Relaxed structures: Rb2Hf2O5

In Rb2Hf2O5, every Hf atom was replaced by Zr or Sn. Each began in the structure of Rb2Hf2O5, and the atoms and the lattice relaxed within its symmetry.

Rb2Zr2O5 (P4/mmm), relaxed in PBE (VASP):
{"group": "P4/mmm", "cell": {"a": 4.097, "c": 9.185}, "sites": [["O", "1d", 0.5, 0.5, 0.5], ["O", "4i", 0, 0.5, 0.2342], ["Rb", "1a", 0, 0, 0], ["Rb", "1b", 0, 0, 0.5], ["Zr", "2h", 0.5, 0.5, 0.2794]]}
